Relaxed structures: WCo2Zn

Biaxial strain was applied to WCo2Zn in the (001) plane. Positive strain is tensile. The atoms and the rest of the lattice relaxed, so that the only stress is the imposed one.

WCo2Zn (P4/mmm), relaxed in LDA (VASP):
{"group": "P4/mmm", "cell": {"a": 2.676, "c": 6.562}, "sites": [["Co", "2h", 0.5, 0.5, 0.2606], ["W", "1a", 0, 0, 0], ["Zn", "1b", 0, 0, 0.5]]}

WCo2Zn (P4/mmm), relaxed in rMS-RPBEl (VASP):
{"group": "P4/mmm", "cell": {"a": 2.704, "c": 6.663}, "sites": [["Co", "2h", 0.5, 0.5, 0.2587], ["W", "1a", 0, 0, 0], ["Zn", "1b", 0, 0, 0.5]]}

WCo2Zn (P4/mmm), -0.8% biaxial strain in the (001) plane, relaxed in r2SCAN (our DFT code):
{"group": "P4/mmm", "cell": {"a": 2.681, "c": 6.71}, "sites": [["Co", "2h", 0.5, 0.5, 0.2596], ["W", "1a", 0, 0, 0], ["Zn", "1b", 0, 0, 0.5]]}

WCo2Zn (P4/mmm), -0.8% biaxial strain in the (001) plane, relaxed in PBEsol (our DFT code):
{"group": "P4/mmm", "cell": {"a": 2.67, "c": 6.707}, "sites": [["Co", "2h", 0.5, 0.5, 0.2585], ["W", "1a", 0, 0, 0], ["Zn", "1b", 0, 0, 0.5]]}

WCo2Zn (P4/mmm), -0.8% biaxial strain in the (001) plane, relaxed in LDA (VASP):
{"group": "P4/mmm", "cell": {"a": 2.654, "c": 6.629}, "sites": [["Co", "2h", 0.5, 0.5, 0.2603], ["W", "1a", 0, 0, 0], ["Zn", "1b", 0, 0, 0.5]]}

WCo2Zn (P4/mmm), -0.8% biaxial strain in the (001) plane, relaxed in rMS-RPBEl (VASP):
{"group": "P4/mmm", "cell": {"a": 2.682, "c": 6.727}, "sites": [["Co", "2h", 0.5, 0.5, 0.2586], ["W", "1a", 0, 0, 0], ["Zn", "1b", 0, 0, 0.5]]}

WCo2Zn (P4/mmm), -1.6% biaxial strain in the (001) plane, relaxed in r2SCAN (our DFT code):
{"group": "P4/mmm", "cell": {"a": 2.659, "c": 6.78}, "sites": [["Co", "2h", 0.5, 0.5, 0.2593], ["W", "1a", 0, 0, 0], ["Zn", "1b", 0, 0, 0.5]]}

WCo2Zn (P4/mmm), -1.6% biaxial strain in the (001) plane, relaxed in PBEsol (our DFT code):
{"group": "P4/mmm", "cell": {"a": 2.649, "c": 6.778}, "sites": [["Co", "2h", 0.5, 0.5, 0.2582], ["W", "1a", 0, 0, 0], ["Zn", "1b", 0, 0, 0.5]]}

WCo2Zn (P4/mmm), -1.6% biaxial strain in the (001) plane, relaxed in LDA (VASP):
{"group": "P4/mmm", "cell": {"a": 2.633, "c": 6.7}, "sites": [["Co", "2h", 0.5, 0.5, 0.2598], ["W", "1a", 0, 0, 0], ["Zn", "1b", 0, 0, 0.5]]}

WCo2Zn (P4/mmm), -1.6% biaxial strain in the (001) plane, relaxed in rMS-RPBEl (VASP):
{"group": "P4/mmm", "cell": {"a": 2.661, "c": 6.811}, "sites": [["Co", "2h", 0.5, 0.5, 0.2579], ["W", "1a", 0, 0, 0], ["Zn", "1b", 0, 0, 0.5]]}

WCo2Zn (P4/mmm), -2.4% biaxial strain in the (001) plane, relaxed in r2SCAN (our DFT code):
{"group": "P4/mmm", "cell": {"a": 2.637, "c": 6.846}, "sites": [["Co", "2h", 0.5, 0.5, 0.259], ["W", "1a", 0, 0, 0], ["Zn", "1b", 0, 0, 0.5]]}

WCo2Zn (P4/mmm), -2.4% biaxial strain in the (001) plane, relaxed in PBEsol (our DFT code):
{"group": "P4/mmm", "cell": {"a": 2.627, "c": 6.846}, "sites": [["Co", "2h", 0.5, 0.5, 0.2579], ["W", "1a", 0, 0, 0], ["Zn", "1b", 0, 0, 0.5]]}

WCo2Zn (P4/mmm), -2.4% biaxial strain in the (001) plane, relaxed in LDA (VASP):
{"group": "P4/mmm", "cell": {"a": 2.611, "c": 6.773}, "sites": [["Co", "2h", 0.5, 0.5, 0.2594], ["W", "1a", 0, 0, 0], ["Zn", "1b", 0, 0, 0.5]]}

WCo2Zn (P4/mmm), -2.4% biaxial strain in the (001) plane, relaxed in rMS-RPBEl (VASP):
{"group": "P4/mmm", "cell": {"a": 2.639, "c": 6.883}, "sites": [["Co", "2h", 0.5, 0.5, 0.2574], ["W", "1a", 0, 0, 0], ["Zn", "1b", 0, 0, 0.5]]}

WCo2Zn (P4/mmm), -2.4% biaxial strain in the (001) plane, other dimensions held, relaxed in r2SCAN (our DFT code):
{"group": "P4/mmm", "cell": {"a": 2.637, "c": 6.64}, "sites": [["Co", "2h", 0.5, 0.5, 0.2622], ["W", "1a", 0, 0, 0], ["Zn", "1b", 0, 0, 0.5]]}

WCo2Zn (P4/mmm), -2.4% biaxial strain in the (001) plane, other dimensions held, relaxed in PBEsol (our DFT code):
{"group": "P4/mmm", "cell": {"a": 2.627, "c": 6.638}, "sites": [["Co", "2h", 0.5, 0.5, 0.2612], ["W", "1a", 0, 0, 0], ["Zn", "1b", 0, 0, 0.5]]}

WCo2Zn (P4/mmm), -2.4% biaxial strain in the (001) plane, other dimensions held, relaxed in LDA (VASP):
{"group": "P4/mmm", "cell": {"a": 2.611, "c": 6.563}, "sites": [["Co", "2h", 0.5, 0.5, 0.2627], ["W", "1a", 0, 0, 0], ["Zn", "1b", 0, 0, 0.5]]}

WCo2Zn (P4/mmm), -2.4% biaxial strain in the (001) plane, other dimensions held, relaxed in rMS-RPBEl (VASP):
{"group": "P4/mmm", "cell": {"a": 2.639, "c": 6.663}, "sites": [["Co", "2h", 0.5, 0.5, 0.2612], ["W", "1a", 0, 0, 0], ["Zn", "1b", 0, 0, 0.5]]}
